Relaxed structures: KMgH9C2O10

One point defect at a time was put into KMgH9C2O10: H vacancy (site 1 of 5); Ar interstitial. The perfect cell has 46 atoms. Its lattice was held, and the atoms relaxed.

KMgH9C2O10 (P-1), relaxed in r2SCAN (our DFT code):
{"group": "P-1", "cell": {"a": 5.304, "b": 6.663, "c": 6.984, "alpha": 116.22, "beta": 90.69, "gamma": 107.4}, "sites": [["C", "2i", 0.3719, 0.6941, 0.2025], ["H", "1c", 0, 0.5, 0], ["H", "2i", 0.0035, 0.6686, 0.4263], ["H", "2i", 0.1954, 0.2056, 0.5985], ["H", "2i", 0.3637, 0.7467, 0.8732], ["H", "2i", 0.4244, 0.9174, 0.7609], ["K", "1a", 0, 0, 0], ["Mg", "1h", 0.5, 0.5, 0.5], ["O", "2i", 0.1374, 0.2709, 0.5093], ["O", "2i", 0.1978, 0.6723, 0.0522], ["O", "2i", 0.2925, 0.5688, 0.2991], ["O", "2i", 0.3922, 0.1597, 0.7565], ["O", "2i", 0.4628, 0.7843, 0.7682]]}

KMgH9C2O10 (P-1), relaxed in r2SCAN+D3(BJ)-ATM (our DFT code):
{"group": "P-1", "cell": {"a": 5.283, "b": 6.65, "c": 6.962, "alpha": 117.07, "beta": 90.34, "gamma": 107.42}, "sites": [["C", "2i", 0.373, 0.694, 0.2032], ["H", "1c", 0, 0.5, 0], ["H", "2i", 0.0054, 0.668, 0.4267], ["H", "2i", 0.1931, 0.205, 0.5969], ["H", "2i", 0.362, 0.7494, 0.8758], ["H", "2i", 0.4219, 0.9196, 0.7625], ["K", "1a", 0, 0, 0], ["Mg", "1h", 0.5, 0.5, 0.5], ["O", "2i", 0.1358, 0.2701, 0.5077], ["O", "2i", 0.1983, 0.6737, 0.0541], ["O", "2i", 0.2928, 0.567, 0.2979], ["O", "2i", 0.3898, 0.1595, 0.7548], ["O", "2i", 0.461, 0.7865, 0.7699]]}

KMgH9C2O10 (P-1), relaxed in optB88-vdW (SIESTA):
{"group": "P-1", "cell": {"a": 5.283, "b": 6.633, "c": 7.002, "alpha": 62.11, "beta": 89.96, "gamma": 72.94}, "sites": [["C", "2i", 0.373, 0.3057, 0.204], ["H", "1c", 0, 0.5, 0], ["H", "2i", 0.0085, 0.3319, 0.4255], ["H", "2i", 0.1947, 0.8, 0.5949], ["H", "2i", 0.3565, 0.2501, 0.8798], ["H", "2i", 0.4157, 0.0761, 0.764], ["K", "1a", 0, 0, 0], ["Mg", "1h", 0.5, 0.5, 0.5], ["O", "2i", 0.1337, 0.7353, 0.5031], ["O", "2i", 0.1989, 0.325, 0.0518], ["O", "2i", 0.2852, 0.435, 0.2987], ["O", "2i", 0.3842, 0.8421, 0.7518], ["O", "2i", 0.4592, 0.2107, 0.7731]]}

A neutral H vacancy (site 1 of 5) in KMgH9C2O10 (P-1), 46-atom cell, spin-polarized, relaxed in r2SCAN (our DFT code):
{"group": "P-1", "cell": {"a": 7.169, "b": 7.215, "c": 8.719, "alpha": 105.87, "beta": 93.16, "gamma": 104.35}, "sites": [["C", "2i", 0.181, 0.4867, 0.6895], ["C", "2i", 0.3233, 0.0095, 0.8121], ["H", "1g", 0, 0.5, 0.5], ["H", "2i", 0.0394, 0.1207, 0.8832], ["H", "2i", 0.1279, 0.7898, 0.3683], ["H", "2i", 0.1321, 0.8758, 0.0058], ["H", "2i", 0.1484, 0.9367, 0.543], ["H", "2i", 0.3478, 0.5549, 0.9551], ["H", "2i", 0.3699, 0.6226, 0.4957], ["H", "2i", 0.3713, 0.709, 0.1271], ["H", "2i", 0.4569, 0.3745, 0.6142], ["K", "2i", 0.2596, 0.2564, 0.2443], ["Mg", "1c", 0, 0.5, 0], ["Mg", "1f", 0.5, 0, 0.5], ["O", "2i", 0.0103, 0.7952, 0.0282], ["O", "2i", 0.0305, 0.4636, 0.7612], ["O", "2i", 0.1492, 0.9784, 0.7473], ["O", "2i", 0.1588, 0.4862, 0.5384], ["O", "2i", 0.1982, 0.9229, 0.4382], ["O", "2i", 0.3003, 0.5739, 0.0615], ["O", "2i", 0.3431, 0.0127, 0.9613], ["O", "2i", 0.3509, 0.5078, 0.7543], ["O", "2i", 0.4711, 0.0395, 0.739], ["O", "2i", 0.4914, 0.7064, 0.4755]]}

A neutral H vacancy (site 1 of 5) in KMgH9C2O10 (P-1), 46-atom cell, spin-polarized, relaxed in PBEsol (our DFT code):
{"group": "P-1", "cell": {"a": 7.175, "b": 7.348, "c": 8.71, "alpha": 107.34, "beta": 92.67, "gamma": 104.72}, "sites": [["C", "2i", 0.1798, 0.4769, 0.6851], ["C", "2i", 0.3181, 0.0242, 0.8151], ["H", "1g", 0, 0.5, 0.5], ["H", "2i", 0.0327, 0.1235, 0.8828], ["H", "2i", 0.1255, 0.7867, 0.3687], ["H", "2i", 0.1407, 0.8755, 0.0022], ["H", "2i", 0.1497, 0.942, 0.5478], ["H", "2i", 0.3445, 0.5403, 0.9458], ["H", "2i", 0.3672, 0.6269, 0.5033], ["H", "2i", 0.3773, 0.7012, 0.1238], ["H", "2i", 0.4535, 0.3673, 0.6055], ["K", "2i", 0.2597, 0.266, 0.2397], ["Mg", "1c", 0, 0.5, 0], ["Mg", "1f", 0.5, 0, 0.5], ["O", "2i", 0.0176, 0.7922, 0.0247], ["O", "2i", 0.0276, 0.4498, 0.7557], ["O", "2i", 0.1439, 0.9898, 0.7471], ["O", "2i", 0.1602, 0.4874, 0.5367], ["O", "2i", 0.2, 0.9216, 0.44], ["O", "2i", 0.2996, 0.5653, 0.0565], ["O", "2i", 0.3369, 0.017, 0.9609], ["O", "2i", 0.349, 0.4925, 0.7486], ["O", "2i", 0.4681, 0.0665, 0.7452], ["O", "2i", 0.493, 0.7128, 0.488]]}

A neutral H vacancy (site 1 of 5) in KMgH9C2O10 (P-1), 46-atom cell, spin-polarized, relaxed in r2SCAN+D3(BJ)-ATM (our DFT code):
{"group": "P-1", "cell": {"a": 7.11, "b": 7.148, "c": 8.715, "alpha": 93.58, "beta": 105.6, "gamma": 104.14}, "sites": [["C", "2i", 0.0135, 0.3189, 0.8097], ["C", "2i", 0.4908, 0.1758, 0.6883], ["H", "1c", 0, 0.5, 0], ["H", "2i", 0.0548, 0.8484, 0.4565], ["H", "2i", 0.1189, 0.8687, 0.9946], ["H", "2i", 0.1223, 0.0418, 0.8841], ["H", "2i", 0.21, 0.8716, 0.6283], ["H", "2i", 0.2898, 0.627, 0.8675], ["H", "2i", 0.3792, 0.633, 0.5067], ["H", "2i", 0.3824, 0.4611, 0.6177], ["H", "2i", 0.4375, 0.6478, 0.0423], ["K", "2i", 0.2439, 0.2414, 0.255], ["Mg", "1d", 0.5, 0, 0], ["Mg", "1g", 0, 0.5, 0.5], ["O", "2i", 0.0082, 0.8515, 0.2561], ["O", "2i", 0.0159, 0.3414, 0.9613], ["O", "2i", 0.0357, 0.4698, 0.7385], ["O", "2i", 0.0733, 0.8006, 0.5626], ["O", "2i", 0.2034, 0.9902, 0.9741], ["O", "2i", 0.2981, 0.511, 0.529], ["O", "2i", 0.4243, 0.6975, 0.9377], ["O", "2i", 0.4623, 0.0277, 0.7612], ["O", "2i", 0.4777, 0.6496, 0.2463], ["O", "2i", 0.4854, 0.1555, 0.5383]]}

A neutral H vacancy (site 1 of 5) in KMgH9C2O10 (P-1), 46-atom cell, spin-polarized, relaxed in optB88-vdW (SIESTA):
{"group": "P-1", "cell": {"a": 7.04, "b": 7.165, "c": 8.774, "alpha": 93.72, "beta": 106.02, "gamma": 103.77}, "sites": [["C", "2i", 0.0144, 0.3193, 0.8096], ["C", "2i", 0.4906, 0.1765, 0.6884], ["H", "1c", 0, 0.5, 0], ["H", "2i", 0.049, 0.8489, 0.4539], ["H", "2i", 0.1137, 0.864, 0.9941], ["H", "2i", 0.1172, 0.0406, 0.8807], ["H", "2i", 0.2106, 0.8748, 0.6292], ["H", "2i", 0.2874, 0.6246, 0.8662], ["H", "2i", 0.3841, 0.6386, 0.5081], ["H", "2i", 0.3896, 0.464, 0.623], ["H", "2i", 0.4407, 0.6466, 0.0442], ["K", "2i", 0.2432, 0.2405, 0.2565], ["Mg", "1d", 0.5, 0, 0], ["Mg", "1g", 0, 0.5, 0.5], ["O", "2i", 0.0074, 0.8533, 0.2593], ["O", "2i", 0.0159, 0.3396, 0.9632], ["O", "2i", 0.0381, 0.4749, 0.7408], ["O", "2i", 0.0683, 0.802, 0.563], ["O", "2i", 0.1998, 0.9893, 0.9746], ["O", "2i", 0.3025, 0.5129, 0.5305], ["O", "2i", 0.4279, 0.6958, 0.937], ["O", "2i", 0.4567, 0.0237, 0.7587], ["O", "2i", 0.4743, 0.6462, 0.2421], ["O", "2i", 0.4872, 0.1574, 0.5368]]}
